Relaxed structures: BN

In a sheet of BN, every B atom was replaced by Al or Ga. Each began in the structure of BN, and the atoms and the in-plane lattice relaxed within its symmetry.

A sheet of AlN, relaxed in PBE (VASP):
2
Lattice="3.1262 0 0 -1.5631 2.7074 0 0 0 13" pbc="T T F"
Al 0 0 6.5
N 0 1.805 6.5
